Relaxed structures: W2S3Te

In W2S3Te, a fraction x of the Te atoms was replaced by Se. Every composition used one cell of 12 atoms with 2 of these sites, and the atoms and the lattice relaxed.

W2S3Te (R3m), relaxed in r2SCAN+D3(BJ) (VASP):
{"group": "R3m", "cell": {"a": 3.254, "c": 38.56}, "sites": [["S", "3a", 0, 0, 0.2131], ["S", "3a", 0, 0, 0.6239], ["S", "3a", 0, 0, 0.7034], ["Te", "3a", 0, 0, 0.1238], ["W", "3a", 0, 0, 0.5074], ["W", "3a", 0, 0, 0.997]]}

W2S3Te (R3m), relaxed in rev-vdW-DF2 (VASP):
{"group": "R3m", "cell": {"a": 3.259, "c": 38.516}, "sites": [["S", "3a", 0, 0, 0.2962], ["S", "3a", 0, 0, 0.3766], ["S", "3a", 0, 0, 0.7864], ["Te", "3a", 0, 0, 0.8767], ["W", "3a", 0, 0, 0.0031], ["W", "3a", 0, 0, 0.4925]]}

W4S6TeSe (Pm), relaxed in rev-vdW-DF2 (VASP):
{"group": "Pm", "cell": {"a": 5.588, "b": 3.232, "c": 12.899, "beta": 98.27}, "sites": [["S", "1a", 0.212, 0, 0.6388], ["S", "1a", 0.6232, 0, 0.8708], ["S", "1a", 0.7052, 0, 0.1145], ["S", "1b", 0.1235, 0.5, 0.8707], ["S", "1b", 0.2037, 0.5, 0.1149], ["S", "1b", 0.7133, 0.5, 0.6369], ["Se", "1a", 0.1281, 0, 0.382], ["Te", "1b", 0.6216, 0.5, 0.3634], ["W", "1a", 0.5038, 0, 0.5177], ["W", "1a", 0.9975, 0, 0.9926], ["W", "1b", 0.0084, 0.5, 0.5171], ["W", "1b", 0.4971, 0.5, 0.9929]]}

W2S3Se (started in R3m), relaxed in rev-vdW-DF2 (VASP):
{"group": "Cm", "cell": {"a": 5.551, "b": 3.204, "c": 12.688, "beta": 98.39}, "sites": [["S", "2a", 0.124, 0.5, 0.8724], ["S", "2a", 0.2072, 0.5, 0.1218], ["S", "2a", 0.2113, 0, 0.6335], ["Se", "2a", 0.124, 0, 0.3717], ["W", "2a", 0.0034, 0.5, 0.5097], ["W", "2a", 0.4989, 0.5, 0.9971]]}
